Relaxed structures: CdZn3S2Se2

In CdZn3S2Se2, one S atom in 8 was replaced by N, P or Te. All runs used one cell of 32 atoms, in which the atoms and the lattice relaxed.

CdZn3S2Se2 (P-4m2), relaxed in r2SCAN+D3(BJ):
{"group": "P-4m2", "cell": {"a": 3.961, "c": 11.303}, "sites": [["Cd", "1b", 0.5, 0.5, 0], ["S", "2g", 0, 0.5, 0.8622], ["Se", "2g", 0, 0.5, 0.3747], ["Zn", "1c", 0.5, 0.5, 0.5], ["Zn", "2e", 0, 0, 0.2493]]}

CdZn3S2Se2 (P-4m2), relaxed in r2SCANh:
{"group": "P-4m2", "cell": {"a": 3.981, "c": 11.358}, "sites": [["Cd", "1b", 0.5, 0.5, 0], ["S", "2g", 0, 0.5, 0.8627], ["Se", "2g", 0, 0.5, 0.3747], ["Zn", "1c", 0.5, 0.5, 0.5], ["Zn", "2e", 0, 0, 0.2493]]}

CdZn3S2Se2 (P-4m2), relaxed in HSE06:
{"group": "P-4m2", "cell": {"a": 4.005, "c": 11.406}, "sites": [["Cd", "1b", 0.5, 0.5, 0], ["S", "2g", 0, 0.5, 0.8637], ["Se", "2g", 0, 0.5, 0.3743], ["Zn", "1c", 0.5, 0.5, 0.5], ["Zn", "2e", 0, 0, 0.2487]]}

N substituting for S in CdZn3S2Se2 (P-4m2), 1 in 8, relaxed in r2SCAN:
32
Lattice="0 7.8627 0 -7.8414 0 0 3.9207 -3.9314 11.3285" pbc="T T T"
Cd -1.96 1.92 0.007
Cd -1.96 5.943 0.007
Cd -5.881 1.707 0.218
Cd -5.881 6.156 0.218
S -5.881 3.931 1.507
N -5.881 0 1.582
S -1.96 0 1.616
S -1.96 3.931 1.55
Zn -4.225 0 2.604
Zn 0.304 0 2.604
Zn -3.945 3.931 2.804
Zn 0.025 3.931 2.804
Se -3.95 1.92 4.191
Se 0.029 1.92 4.191
Se -3.95 5.943 4.191
Se 0.029 5.943 4.191
Zn -1.96 -1.934 5.595
Zn -1.96 1.934 5.595
Zn 1.96 -1.954 5.668
Zn 1.96 1.954 5.668
Se -1.96 3.931 7.01
Se -1.96 0 7.073
Se 1.96 0 7.141
Se 1.96 3.931 7.088
Zn -3.897 3.931 8.521
Zn -0.024 3.931 8.521
Zn -3.886 0 8.583
Zn -0.035 0 8.583
S -3.863 -1.988 9.817
S -0.058 -1.988 9.817
S -3.863 1.988 9.817
S -0.058 1.988 9.817

N substituting for S in CdZn3S2Se2 (P-4m2), 1 in 8, relaxed in PBEsol:
32
Lattice="0 7.816 0 -7.7871 0 0 3.8936 -3.908 11.2474" pbc="T T T"
Cd -1.947 1.907 0.01
Cd -1.947 5.909 0.01
Cd -5.84 1.703 0.215
Cd -5.84 6.113 0.215
S -5.84 3.908 1.488
S -1.947 3.908 1.534
N -5.84 0 1.554
S -1.947 0 1.607
Zn -4.193 0 2.574
Zn 0.3 0 2.574
Zn -3.919 3.908 2.781
Zn 0.026 3.908 2.781
Se -3.921 1.904 4.156
Se 0.027 1.904 4.156
Se -3.921 5.912 4.156
Se 0.027 5.912 4.156
Zn -1.947 -1.923 5.556
Zn 1.947 -1.943 5.626
Zn -1.947 1.923 5.556
Zn 1.947 1.943 5.626
Se -1.947 0 7.028
Se -1.947 3.908 6.963
Se 1.947 3.908 7.039
Se 1.947 0 7.092
Zn -3.862 0 8.53
Zn -0.032 0 8.53
Zn -3.871 3.908 8.468
Zn -0.023 3.908 8.468
S -3.836 -1.976 9.754
S -0.057 -1.976 9.754
S -3.836 1.976 9.754
S -0.057 1.976 9.754

N substituting for S in CdZn3S2Se2 (P-4m2), 1 in 8, relaxed in r2SCAN+D3(BJ):
32
Lattice="0 7.8196 0 -7.7964 0 0 3.8982 -3.9098 11.2744" pbc="T T T"
Cd -1.949 1.909 0.006
Cd -1.949 5.911 0.006
Cd -5.847 1.697 0.217
Cd -5.847 6.123 0.217
S -5.847 3.91 1.496
S -1.949 3.91 1.543
N -5.847 0 1.577
S -1.949 0 1.614
Zn -4.196 0 2.593
Zn 0.297 0 2.593
Zn -3.924 3.91 2.79
Zn 0.025 3.91 2.79
Se -3.927 1.909 4.17
Se 0.029 1.909 4.17
Se -3.927 5.911 4.17
Se 0.029 5.911 4.17
Zn -1.949 -1.923 5.567
Zn 1.949 -1.943 5.642
Zn -1.949 1.923 5.567
Zn 1.949 1.943 5.642
Se -1.949 0 7.039
Se -1.949 3.91 6.975
Se 1.949 0 7.109
Se 1.949 3.91 7.054
Zn -3.863 0 8.543
Zn -0.035 0 8.543
Zn -3.874 3.91 8.479
Zn -0.025 3.91 8.479
S -3.839 -1.977 9.77
S -0.059 -1.977 9.77
S -3.839 1.977 9.77
S -0.059 1.977 9.77

N substituting for S in CdZn3S2Se2 (P-4m2), 1 in 8, relaxed in HSE06:
32
Lattice="0 7.898 0 -7.8887 0 0 3.9443 -3.949 11.3842" pbc="T T T"
Cd -1.972 1.928 0.008
Cd -1.972 5.97 0.008
Cd -5.916 1.721 0.213
Cd -5.916 6.177 0.213
S -5.916 3.949 1.514
S -1.972 3.949 1.545
N -5.916 0 1.566
S -1.972 0 1.608
Zn -4.257 0 2.599
Zn 0.313 0 2.599
Zn -3.965 3.949 2.811
Zn 0.021 3.949 2.811
Se -3.973 1.926 4.21
Se 0.028 1.926 4.21
Se -3.973 5.972 4.21
Se 0.028 5.972 4.21
Zn -1.972 -1.941 5.626
Zn -1.972 1.941 5.626
Zn 1.972 -1.962 5.693
Zn 1.972 1.962 5.693
Se -1.972 3.949 7.05
Se -1.972 0 7.116
Se 1.972 3.949 7.125
Se 1.972 0 7.181
Zn -3.909 0 8.634
Zn -0.035 0 8.634
Zn -3.92 3.949 8.57
Zn -0.025 3.949 8.57
S -3.89 -1.998 9.881
S -0.055 -1.998 9.881
S -3.89 1.998 9.881
S -0.055 1.998 9.881

P substituting for S in CdZn3S2Se2 (P-4m2), 1 in 8, relaxed in r2SCAN:
32
Lattice="0 7.897 0 -7.9397 0 0 3.9699 -3.9485 11.4913" pbc="T T T"
Cd -1.985 1.959 0.01
Cd -1.985 5.938 0.01
P -5.955 0 1.624
S -1.985 0 1.608
S -5.955 3.949 1.552
S -1.985 3.948 1.582
Zn -3.978 3.949 2.849
Zn 0.009 3.949 2.849
Zn -3.998 0 2.852
Zn 0.029 0 2.852
Se -3.954 1.985 4.319
Se -0.015 1.985 4.319
Se -3.954 5.912 4.319
Se -0.015 5.912 4.319
Zn -5.955 1.982 5.728
Zn -5.955 5.915 5.728
Zn -1.985 1.989 5.767
Zn -1.985 5.908 5.767
Se -1.985 0 7.185
Se 1.985 0 7.157
Se -1.985 3.949 7.219
Se 1.985 3.949 7.181
Zn -3.981 0 8.614
Zn 0.011 0 8.614
Zn -3.984 3.949 8.64
Zn 0.014 3.949 8.64
S -3.983 -1.963 9.9
S 0.013 -1.963 9.9
S -3.983 1.963 9.9
S 0.013 1.963 9.9
Cd -1.985 -2.056 11.479
Cd -1.985 2.056 11.479

P substituting for S in CdZn3S2Se2 (P-4m2), 1 in 8, relaxed in PBEsol:
32
Lattice="0 7.846 0 -7.8941 0 0 3.9471 -3.923 11.3998" pbc="T T T"
Cd -1.974 1.948 0.008
Cd -1.974 5.898 0.008
S -5.921 3.923 1.531
P -5.921 0 1.609
S -1.974 0 1.588
S -1.974 3.923 1.563
Zn -3.97 0 2.821
Zn 0.023 0 2.821
Zn -3.958 3.923 2.816
Zn 0.011 3.923 2.816
Se -3.931 1.972 4.281
Se -0.016 1.972 4.281
Se -3.931 5.874 4.281
Se -0.016 5.874 4.281
Zn -5.921 1.97 5.679
Zn -1.974 1.978 5.721
Zn -5.921 5.876 5.679
Zn -1.974 5.868 5.721
Se -1.974 0 7.132
Se 1.974 0 7.102
Se 1.974 3.923 7.127
Se -1.974 3.923 7.17
Zn -3.959 0 8.552
Zn 0.012 0 8.552
Zn -3.962 3.923 8.581
Zn 0.015 3.923 8.581
S -3.96 -1.949 9.83
S 0.012 -1.949 9.83
S -3.96 1.949 9.83
S 0.012 1.949 9.83
Cd -1.974 -2.043 11.39
Cd -1.974 2.043 11.39

P substituting for S in CdZn3S2Se2 (P-4m2), 1 in 8, relaxed in r2SCAN+D3(BJ):
32
Lattice="0 7.8505 0 -7.8937 0 0 3.9468 -3.9253 11.4398" pbc="T T T"
Cd -1.973 1.947 0.01
Cd -1.973 5.903 0.01
S -5.92 3.925 1.543
P -5.92 0 1.619
S -1.973 0 1.603
S -1.973 3.925 1.575
Zn -3.973 0 2.842
Zn 0.027 0 2.842
Zn -3.957 3.925 2.833
Zn 0.01 3.925 2.833
Se -3.931 1.974 4.299
Se -0.016 1.974 4.299
Se -3.931 5.877 4.299
Se -0.016 5.877 4.299
Zn -5.92 1.971 5.701
Zn -1.973 1.979 5.741
Zn -5.92 5.879 5.701
Zn -1.973 5.872 5.741
Se 1.973 0 7.124
Se 1.973 3.925 7.149
Se -1.973 0 7.153
Se -1.973 3.925 7.189
Zn -3.958 0 8.574
Zn 0.011 0 8.574
Zn -3.961 3.925 8.603
Zn 0.015 3.925 8.603
S -3.96 -1.95 9.855
S 0.013 -1.95 9.855
S -3.96 1.95 9.855
S 0.013 1.95 9.855
Cd -1.973 -2.045 11.428
Cd -1.973 2.045 11.428

P substituting for S in CdZn3S2Se2 (P-4m2), 1 in 8, relaxed in HSE06:
32
Lattice="0 7.9469 0 -8.0105 0 0 4.0052 -3.9735 11.5054" pbc="T T T"
Cd -2.003 1.974 0.007
Cd -2.003 5.973 0.007
S -6.008 3.973 1.546
P -6.008 0 1.628
S -2.003 0 1.59
S -2.003 3.973 1.569
Zn -4.019 0 2.852
Zn 0.013 0 2.852
Zn -4.005 3.973 2.855
Zn 0 3.973 2.855
Se -3.993 1.996 4.323
Se -0.013 1.996 4.323
Se -3.993 5.951 4.323
Se -0.013 5.951 4.323
Zn -6.008 1.992 5.737
Zn -6.008 5.955 5.737
Zn -2.003 2 5.769
Zn -2.003 5.947 5.769
Se -2.003 0 7.2
Se 2.003 0 7.177
Se -2.003 3.973 7.227
Se 2.003 3.973 7.194
Zn -4.015 0 8.627
Zn 0.009 0 8.627
Zn -4.019 3.973 8.648
Zn 0.014 3.973 8.648
S -4.018 -1.978 9.928
S 0.013 -1.978 9.928
S -4.018 1.978 9.928
S 0.013 1.978 9.928
Cd -2.003 -2.059 11.48
Cd -2.003 2.059 11.48

Te substituting for S in CdZn3S2Se2 (P-4m2), 1 in 8, relaxed in r2SCAN:
32
Lattice="0 8.0135 0 -8.0412 0 0 4.0206 -4.0068 11.4435" pbc="T T T"
Cd -2.01 2.012 0.015
Cd -2.01 6.002 0.015
Te -6.031 0 1.55
S -2.01 0 1.581
S -6.031 4.007 1.581
S -2.01 4.007 1.583
Zn -4.019 4.007 2.846
Zn -0.001 4.007 2.846
Zn -3.867 0 2.99
Zn -0.153 0 2.99
Se -3.986 2.041 4.337
Se -0.034 2.041 4.337
Se -3.986 5.973 4.337
Se -0.034 5.973 4.337
Zn -6.031 2.02 5.701
Zn -6.031 5.993 5.701
Zn -2.01 2.039 5.79
Zn -2.01 5.974 5.79
Se 2.01 0 7.082
Se -2.01 0 7.166
Se -2.01 4.007 7.239
Se 2.01 4.007 7.15
Zn -4.062 0 8.529
Zn 0.041 0 8.529
Zn -4.047 4.007 8.603
Zn 0.026 4.007 8.603
S -4.074 -1.973 9.825
S 0.053 -1.973 9.825
S -4.074 1.973 9.825
S 0.053 1.973 9.825
Cd -2.01 -1.86 11.282
Cd -2.01 1.86 11.282

Te substituting for S in CdZn3S2Se2 (P-4m2), 1 in 8, relaxed in PBEsol:
32
Lattice="0 7.9627 0 -7.9907 0 0 3.9954 -3.9813 11.356" pbc="T T T"
Cd -1.998 2.001 0.014
Cd -1.998 5.962 0.014
Te -5.993 0 1.54
S -1.998 0 1.557
S -5.993 3.981 1.561
S -1.998 3.981 1.564
Zn -3.995 3.981 2.813
Zn -0.001 3.981 2.813
Zn -3.838 0 2.963
Zn -0.157 0 2.963
Se -3.961 2.03 4.3
Se -0.035 2.03 4.3
Se -3.961 5.933 4.3
Se -0.035 5.933 4.3
Zn -5.993 2.008 5.656
Zn -1.998 2.028 5.746
Zn -1.998 5.934 5.746
Zn -5.993 5.955 5.656
Se 1.998 0 7.029
Se -1.998 0 7.113
Se 1.998 3.981 7.098
Se -1.998 3.981 7.191
Zn -4.036 0 8.471
Zn 0.04 0 8.471
Zn -4.022 3.981 8.547
Zn 0.027 3.981 8.547
S -4.048 -1.961 9.758
S 0.052 -1.961 9.758
S -4.048 1.961 9.758
S 0.052 1.961 9.758
Cd -1.998 -1.851 11.197
Cd -1.998 1.851 11.197

Te substituting for S in CdZn3S2Se2 (P-4m2), 1 in 8, relaxed in r2SCAN+D3(BJ):
32
Lattice="0 7.9688 0 -7.9968 0 0 3.9984 -3.9844 11.3852" pbc="T T T"
Cd -1.999 2 0.017
Cd -1.999 5.969 0.017
Te -5.998 0 1.541
S -1.999 0 1.574
S -5.998 3.984 1.575
S -1.999 3.984 1.576
Zn -3.997 3.984 2.83
Zn -0.002 3.984 2.83
Zn -3.846 0 2.977
Zn -0.152 0 2.977
Se -3.964 2.031 4.315
Se -0.035 2.031 4.315
Se -3.964 5.938 4.315
Se -0.035 5.938 4.315
Zn -5.998 2.011 5.67
Zn -5.998 5.958 5.67
Zn -1.999 2.029 5.762
Zn -1.999 5.94 5.762
Se 1.999 0 7.041
Se -1.999 0 7.13
Se 1.999 3.984 7.114
Se -1.999 3.984 7.206
Zn -4.041 0 8.483
Zn 0.043 0 8.483
Zn -4.026 3.984 8.562
Zn 0.027 3.984 8.562
S -4.053 -1.962 9.774
S 0.055 -1.962 9.774
S -4.053 1.962 9.774
S 0.055 1.962 9.774
Cd -1.999 -1.847 11.222
Cd -1.999 1.847 11.222

Te substituting for S in CdZn3S2Se2 (P-4m2), 1 in 8, relaxed in r2SCANh:
32
Lattice="0 8.0081 0 -8.0352 0 0 4.0176 -4.0041 11.4415" pbc="T T T"
Cd -2.009 2.01 0.015
Cd -2.009 5.998 0.015
Te -6.026 0 1.548
S -2.009 0 1.577
S -6.026 4.004 1.575
S -2.009 4.004 1.578
Zn -4.016 4.004 2.844
Zn -0.001 4.004 2.844
Zn -3.864 0 2.989
Zn -0.153 0 2.989
Se -3.983 2.04 4.335
Se -0.034 2.04 4.335
Se -3.983 5.969 4.335
Se -0.034 5.969 4.335
Zn -6.026 2.019 5.7
Zn -6.026 5.989 5.7
Zn -2.009 2.038 5.788
Zn -2.009 5.97 5.788
Se 2.009 0 7.082
Se 2.009 4.004 7.15
Se -2.009 0 7.165
Se -2.009 4.004 7.238
Zn -4.059 0 8.529
Zn 0.041 0 8.529
Zn -4.044 4.004 8.602
Zn 0.026 4.004 8.602
S -4.07 -1.972 9.828
S 0.053 -1.972 9.828
S -4.07 1.972 9.828
S 0.053 1.972 9.828
Cd -2.009 -1.861 11.281
Cd -2.009 1.861 11.281

Te substituting for S in CdZn3S2Se2 (P-4m2), 1 in 8, relaxed in HSE06:
32
Lattice="0 8.0583 0 -8.0842 0 0 4.0421 -4.0291 11.4908" pbc="T T T"
Cd -2.021 2.025 0.012
Cd -2.021 6.034 0.012
Te -6.063 0 1.554
S -2.021 0 1.569
S -6.063 4.029 1.567
S -2.021 4.029 1.572
Zn -4.041 4.029 2.848
Zn -0.001 4.029 2.848
Zn -3.885 0 2.995
Zn -0.157 0 2.995
Se -4.008 2.052 4.349
Se -0.034 2.052 4.349
Se -4.008 6.006 4.349
Se -0.034 6.006 4.349
Zn -6.063 2.03 5.726
Zn -6.063 6.029 5.726
Zn -2.021 2.051 5.811
Zn -2.021 6.008 5.811
Se 2.021 0 7.12
Se -2.021 0 7.198
Se 2.021 4.029 7.183
Se -2.021 4.029 7.27
Zn -4.081 0 8.574
Zn 0.039 0 8.574
Zn -4.068 4.029 8.644
Zn 0.025 4.029 8.644
S -4.092 -1.986 9.883
S 0.05 -1.986 9.883
S -4.092 1.986 9.883
S 0.05 1.986 9.883
Cd -2.021 -1.881 11.335
Cd -2.021 1.881 11.335
